Relaxed structures: LiInSn

In LiInSn, one In atom in 8 was replaced by Ge or Pb. All runs used one cell of 24 atoms, in which the atoms and the lattice relaxed.

LiInSn (F-43m), relaxed in PBE (GPAW):
{"group": "F-43m", "cell": {"a": 6.778}, "sites": [["In", "4a", 0, 0, 0], ["Li", "4b", 0, 0, 0.5], ["Sn", "4c", 0.25, 0.25, 0.25]]}

Ge substituting for In in LiInSn (F-43m), 1 in 8, relaxed in PBE (GPAW):
{"group": "F-43m", "cell": {"a": 13.519}, "sites": [["Ge", "4a", 0, 0, 0], ["In", "4b", 0, 0, 0.5], ["In", "24g", 0.0006, 0.25, 0.75], ["Li", "4c", 0.25, 0.25, 0.25], ["Li", "4d", 0.25, 0.25, 0.75], ["Li", "24f", 0, 0, 0.2528], ["Sn", "16e", 0.1224, 0.1224, 0.8776], ["Sn", "16e", 0.1253, 0.1253, 0.3747]]}

Pb substituting for In in LiInSn (F-43m), 1 in 8, relaxed in PBE (GPAW):
{"group": "F-43m", "cell": {"a": 13.656}, "sites": [["In", "4b", 0, 0, 0.5], ["In", "24g", 0.0012, 0.25, 0.25], ["Li", "4c", 0.25, 0.25, 0.25], ["Li", "4d", 0.25, 0.25, 0.75], ["Li", "24f", 0, 0, 0.251], ["Pb", "4a", 0, 0, 0], ["Sn", "16e", 0.1247, 0.1247, 0.3753], ["Sn", "16e", 0.1286, 0.1286, 0.8714]]}
